Relaxed structures: Mo2N

Films of Mo2N with (10-10) faces were cut to different thicknesses. Each has the bulk's composition, and bare surfaces. The in-plane lattice was held at the bulk's, and all atoms relaxed.

The (10-10) surface of Mo2N (P63/mmc), 5.0 Å film, relaxed in PBE (VASP):
12
Lattice="2.871 0 0 0 10.2165 0 0 0 16.3112" pbc="T T F"
N 1.435 2.554 6.596
Mo 1.435 6.249 6.718
Mo 1.435 9.076 6.718
Mo 0 1.186 7.242
Mo 0 3.922 7.242
N 0 7.662 7.314
N 0 2.554 8.997
Mo 0 6.294 9.069
Mo 0 9.03 9.069
Mo 1.435 1.14 9.593
Mo 1.435 3.968 9.593
N 1.435 7.662 9.715

The (10-10) surface of Mo2N (P63/mmc), 7.5 Å film, relaxed in PBE (VASP):
18
Lattice="2.871 0 0 0 10.2165 0 0 0 18.7946" pbc="T T F"
N 1.435 2.554 6.659
Mo 1.435 6.248 6.652
Mo 1.435 9.076 6.652
Mo 0 1.175 7.274
Mo 0 3.933 7.274
N 0 7.662 7.366
N 0 2.554 8.992
Mo 0 6.268 9.014
Mo 0 9.057 9.014
Mo 1.435 1.16 9.78
Mo 1.435 3.948 9.78
N 1.435 7.662 9.803
N 1.435 2.554 11.429
Mo 1.435 6.284 11.521
Mo 1.435 9.041 11.521
Mo 0 1.14 12.143
Mo 0 3.968 12.143
N 0 7.662 12.136

The (10-10) surface of Mo2N (P63/mmc), 9.9 Å film, relaxed in PBE (VASP):
24
Lattice="2.871 0 0 0 10.2165 0 0 0 21.278" pbc="T T F"
Mo 1.435 6.252 6.649
Mo 1.435 9.073 6.649
N 1.435 2.554 6.65
Mo 0 1.18 7.269
Mo 0 3.929 7.269
N 0 7.662 7.38
N 0 2.554 8.995
Mo 0 6.263 9.015
Mo 0 9.062 9.015
Mo 1.435 1.148 9.768
Mo 1.435 3.961 9.768
N 1.435 7.662 9.851
N 1.435 2.554 11.427
Mo 1.435 6.256 11.51
Mo 1.435 9.069 11.51
Mo 0 1.155 12.263
Mo 0 3.954 12.263
N 0 7.662 12.283
N 0 2.554 13.898
Mo 0 6.288 14.01
Mo 0 9.037 14.01
Mo 1.435 1.143 14.629
Mo 1.435 3.965 14.629
N 1.435 7.662 14.628
